Crystal record: TaRe2MoP4 (P3m1)

This crystal was derived from TaW2MoP4 (P3m1; itself made from MoP by substitution) by replacing W by Re.

Our DFT code relaxed the cell in r2SCAN, with our DFT code's soft PAW datasets, plane waves to 500 eV, Gaussian smearing of 0.1 eV. A copy was also relaxed with the hybrid HSE06 (our DFT code) and PBEsol (our DFT code).

Computing times, on virtual CPUs of a shared AMD EPYC server
Method | k-points | One run
r2SCAN (our DFT code) | 12×12×3 | 55 s on 1 CPU
PBEsol (our DFT code) | 12×12×3 | 32 s on 1 CPU
mBEEF (VASP) | 12×12×3 | not given
SCAN (VASP) | 12×12×3 | not given
HSE06 (our DFT code) | 10×10×3 | 57 s on 4 CPUs
PBEsol+DMFT (w2dynamics) | 14×14×4 | not given
One run is the wall time to compute the 8-atom cell from scratch, at fixed geometry with those k-points, plus any analysis of its bands, orbitals and charges, which differs between methods. DMFT's k-points and times are for primitive cells, which can have fewer atoms, and one run covers its bands and all the iterations of its loop.

The formation energy's elemental references include orthorhombic P. HSE06 tends to make a metal's bands too wide and its moments too large, so a GGA is often nearer to measurement. The density of states is a broadened average over interpolated bands, and can be 20% or more from the value at the Fermi level itself.

The crystal is trigonal (P3m1). Its primitive cell in extended XYZ format, in Å:
8
Lattice="3.2748 0 0 -1.6374 2.8361 0 0 0 12.5408" pbc="T T T"
P 0 1.891 1.47
P 0 1.891 4.773
P 0 1.891 7.905
P 0 1.891 10.948
Mo 0 0 6.371
Ta 0 0 3.089
Re 0 0 12.43
Re 0 0 9.447

Property | Method and value
Formation energy (eV/atom) | r2SCAN gives −0.494, HSE06 gives −0.541, PBEsol gives −0.533
Volume per atom (Å³) | r2SCAN gives 14.56, HSE06 gives 14.31, PBEsol gives 14.33
Bulk modulus (GPa) | PBEsol gives 245
Density of states at E_F (states/eV per atom) | r2SCAN gives 0.51, HSE06 gives 0.40, PBEsol gives 0.53
Shear modulus (GPa) | PBEsol gives 105
Debye temperature from elasticity (K) | PBEsol gives 421

It has no band gap in r2SCAN. It has none in HSE06 either. mBEEF in the program VASP disagrees on the formation energy, giving −0.341 eV/atom. Dynamical mean-field theory (PBEsol+DMFT in w2dynamics; U = 3.2 eV and J = 0.53 eV on Mo d; a static U of 2 eV on P p) describes the paramagnet at 600 K. Such results depend on U and J, and some true Mott insulators stay metals. The paramagnet is a Fermi liquid. It has a mass enhancement of 1.0 and no large unscreened d moment.

At 0 K, the machine-learned potential PET-OMAD-S finds no imaginary vibration in a supercell of 32 atoms.